Crystal record: CdZnSnO4 (P2/m)

The starting structure is that of Cd2SnO4 (Pbam), with 1/2 of the Cd replaced by Zn in one ordered arrangement.

Method
VASP relaxed the cell in r2SCAN, with PBE PAW potentials (O, Zn, Cd, Sn_d), a 520 eV cutoff, Gaussian smearing of 0.02 eV. That geometry also served for the hybrid HSE06 (VASP). A copy was also relaxed with PBEsol (VASP).

Computing times, on virtual CPUs of a shared Intel Xeon server
Method | k-points | One run
r2SCAN (VASP) | 5×8×3 | 3.2 min on 12 CPUs
PBEsol (VASP) | 5×8×3 | 4 min on 2 CPUs
mBJ (VASP) | 5×8×3 | 5.4 min on 2 CPUs
HSE06 (VASP) | 3×5×2 | 17 min on 16 CPUs
HSEsol (VASP) | 3×5×2 | 12 min on 16 CPUs
One run is the wall time to compute the 14-atom cell from scratch, at fixed geometry with those k-points, plus any analysis of its bands, orbitals and charges, which differs between methods.

A machine-learned potential finds that this structure, once disturbed, distorts and gains at least 37 meV per atom. Optical values are for the mean permittivity over polarisations, from direct transitions, broadened by 0.1 eV or more, and lack excitons, local fields and phonons. They have a k-mesh of their own (8×12×4), which can leave them a few per cent off. For HSE06 they come from the transitions of r2SCAN, all moved by the difference between the direct gaps, which can jump by a few tenths of an eV where that gap changes its k-point or its bands. The onset of absorption is not the band gap. In tests on known crystals, it was typically 23% too low in PBEsol and 8% too low in r2SCAN, but 9% too high with the hybrid HSE06.

Structure
The crystal is monoclinic (P2/m). Its primitive cell in extended XYZ format, in Å:
14
Lattice="5.3415 0 0.0644 0 3.1298 0 0.1169 0 10.075" pbc="T T T"
O 0.872 0 8.156
O 4.586 0 1.983
O 3.882 0 6.808
O 1.576 0 3.331
O 1.579 1.565 5.819
O 3.879 1.565 4.32
O 1.283 1.565 0.455
O 4.175 1.565 9.685
Zn 0.209 1.565 3.153
Zn 5.249 1.565 6.987
Cd 2.558 1.565 8.207
Cd 2.9 1.565 1.933
Sn 0 0 0
Sn 2.729 0 5.07

Properties
Band gap (eV): r2SCAN gives 1.35, HSE06 gives 2.39, PBEsol gives 0.71
Formation energy (eV/atom): r2SCAN gives −1.613, PBEsol gives −1.463
Volume per atom (Å³): r2SCAN gives 12.03, PBEsol gives 12.00
Onset of strong absorption (10 per μm), in eV: r2SCAN gives 3.18, HSE06 gives 3.95, PBEsol gives 2.67

In r2SCAN the gap is direct; the valence edge is mainly O p.

Stability
At 0 K, the machine-learned potential MACE-MPA-0 finds it unstable against strain.